Relaxed structures: Cd6ZnS7

In Cd6ZnS7, every S atom was replaced by Se or Te. Each began in the structure of Cd6ZnS7, and the atoms and the lattice relaxed within its symmetry.

Cd6ZnS7 (R3m), relaxed in r2SCAN+rVV10:
{"group": "R3m", "cell": {"a": 4.08, "c": 70.481}, "sites": [["Cd", "3a", 0, 0, 0.0016], ["Cd", "3a", 0, 0, 0.1407], ["Cd", "3a", 0, 0, 0.2864], ["Cd", "3a", 0, 0, 0.5711], ["Cd", "3a", 0, 0, 0.7169], ["Cd", "3a", 0, 0, 0.8559], ["S", "3a", 0, 0, 0.0374], ["S", "3a", 0, 0, 0.1765], ["S", "3a", 0, 0, 0.3222], ["S", "3a", 0, 0, 0.4614], ["S", "3a", 0, 0, 0.6069], ["S", "3a", 0, 0, 0.7528], ["S", "3a", 0, 0, 0.8917], ["Zn", "3a", 0, 0, 0.4285]]}

Cd6ZnSe7 (R3m), relaxed in PBEsol:
{"group": "R3m", "cell": {"a": 4.251, "c": 73.201}, "sites": [["Cd", "3a", 0, 0, 0.144], ["Cd", "3a", 0, 0, 0.2834], ["Cd", "3a", 0, 0, 0.4289], ["Cd", "3a", 0, 0, 0.7137], ["Cd", "3a", 0, 0, 0.8591], ["Cd", "3a", 0, 0, 0.9986], ["Se", "3a", 0, 0, 0.1081], ["Se", "3a", 0, 0, 0.2474], ["Se", "3a", 0, 0, 0.393], ["Se", "3a", 0, 0, 0.5383], ["Se", "3a", 0, 0, 0.6779], ["Se", "3a", 0, 0, 0.8233], ["Se", "3a", 0, 0, 0.9627], ["Zn", "3a", 0, 0, 0.5716]]}

Cd6ZnTe7 (R3m), relaxed in r2SCAN+rVV10:
{"group": "R3m", "cell": {"a": 4.561, "c": 78.489}, "sites": [["Cd", "3a", 0, 0, 0.0012], ["Cd", "3a", 0, 0, 0.1411], ["Cd", "3a", 0, 0, 0.2862], ["Cd", "3a", 0, 0, 0.5712], ["Cd", "3a", 0, 0, 0.7163], ["Cd", "3a", 0, 0, 0.8561], ["Te", "3a", 0, 0, 0.0371], ["Te", "3a", 0, 0, 0.177], ["Te", "3a", 0, 0, 0.3221], ["Te", "3a", 0, 0, 0.462], ["Te", "3a", 0, 0, 0.607], ["Te", "3a", 0, 0, 0.7523], ["Te", "3a", 0, 0, 0.892], ["Zn", "3a", 0, 0, 0.4284]]}

Cd6ZnSe7 (R3m), held on the lattice of Cd6ZnS7, relaxed in r2SCAN:
{"group": "R3m", "cell": {"a": 4.101, "c": 70.758}, "sites": [["Cd", "3a", 0, 0, 0.0017], ["Cd", "3a", 0, 0, 0.1407], ["Cd", "3a", 0, 0, 0.2865], ["Cd", "3a", 0, 0, 0.5712], ["Cd", "3a", 0, 0, 0.7171], ["Cd", "3a", 0, 0, 0.8559], ["Se", "3a", 0, 0, 0.0375], ["Se", "3a", 0, 0, 0.1764], ["Se", "3a", 0, 0, 0.3222], ["Se", "3a", 0, 0, 0.4613], ["Se", "3a", 0, 0, 0.607], ["Se", "3a", 0, 0, 0.753], ["Se", "3a", 0, 0, 0.8917], ["Zn", "3a", 0, 0, 0.4278]]}

Cd6ZnSe7 (R3m), held on the lattice of Cd6ZnS7, relaxed in PBEsol:
{"group": "R3m", "cell": {"a": 4.066, "c": 70.1}, "sites": [["Cd", "3a", 0, 0, 0.1441], ["Cd", "3a", 0, 0, 0.2829], ["Cd", "3a", 0, 0, 0.4288], ["Cd", "3a", 0, 0, 0.7135], ["Cd", "3a", 0, 0, 0.8594], ["Cd", "3a", 0, 0, 0.9983], ["Se", "3a", 0, 0, 0.1083], ["Se", "3a", 0, 0, 0.2469], ["Se", "3a", 0, 0, 0.393], ["Se", "3a", 0, 0, 0.5388], ["Se", "3a", 0, 0, 0.6777], ["Se", "3a", 0, 0, 0.8236], ["Se", "3a", 0, 0, 0.9625], ["Zn", "3a", 0, 0, 0.5723]]}
